Crystal record: Ag4Cu2AsPSe8 (C2)

This crystal was built from Ag2CuPSe4 (I-4) by replacing 50% of the P by As in an ordered pattern.

How was it computed?
r2SCAN: meta-GGA DFT (VASP), gave the structure
HSE06: hybrid DFT (VASP), at the r2SCAN geometry
PBEsol: plane-wave DFT (VASP), relaxed for itself

Computing times, on virtual CPUs of a shared Intel Xeon server
Method | k-points | One run
r2SCAN (VASP) | 4×4×3 | not given
r2SCAN (GPAW) | 4×4×3 | 17 min on 8 CPUs
PBEsol (VASP) | 4×4×3 | not given
mBJ (VASP) | 4×4×3 | not given
B1WC (VASP) | 2×2×2 | not given
HSE06 (VASP) | 2×2×2 | not given
One run is the wall time to compute the 16-atom cell from scratch, at fixed geometry with those k-points, plus any analysis of its bands, orbitals and charges, which differs between methods.

The formation energy's elemental references include orthorhombic P.

Where are the atoms?
{"space_group": "C2 (No. 5)", "abc_angstrom": [8.42, 10.737, 8.429], "angles": [90, 90.11, 90], "sites": [["As", "2b", 0, 0.9992, 0.5], ["P", "2a", 0, 0.5014, 0], ["Cu", "4c", 0.2454, 0.2513, 0.7541], ["Se", "4c", 0.0136, 0.1281, 0.7301], ["Se", "4c", 0.0204, 0.6221, 0.2182], ["Se", "4c", 0.2712, 0.3693, 0.5166], ["Se", "4c", 0.2812, 0.8805, 0.0156], ["Ag", "4c", 0.2562, 0.2491, 0.246], ["Ag", "2b", 0, 0.4969, 0.5], ["Ag", "2a", 0, 0.0017, 0]]}

What does the calculation predict?
Property | Method and value
Band gap (eV) | r2SCAN gives 0.12, HSE06 gives 0.76, PBEsol gives 0.00
Formation energy (eV/atom) | r2SCAN gives −0.153, PBEsol gives −0.072
Volume per atom (Å³) | r2SCAN gives 23.81, PBEsol gives 23.19

The r2SCAN gap is so narrow that the bands may be crossed or inverted.

What is known of its stability?
At 0 K, the machine-learned potential PET-OMat-S+D3(BJ) finds a vibration that is very soft or unstable.